Relaxed structures: Mo3WTe8

In Mo3WTe8, every W atom was replaced by Ti or Re. Each began in the structure of Mo3WTe8, and the atoms and the lattice relaxed within its symmetry.

Mo3WTe8 (Imm2), relaxed in rev-vdW-DF2 (VASP):
{"group": "Imm2", "cell": {"a": 3.535, "b": 28.139, "c": 6.123}, "sites": [["Mo", "2a", 0, 0, 0.6674], ["Mo", "4d", 0, 0.25, 0.3333], ["Te", "4d", 0, 0.0646, 0.3339], ["Te", "4d", 0, 0.1855, 0.6667], ["Te", "4d", 0, 0.3145, 0.6666], ["Te", "4d", 0, 0.4353, 0.3328], ["W", "2b", 0, 0.5, 0.6659]]}
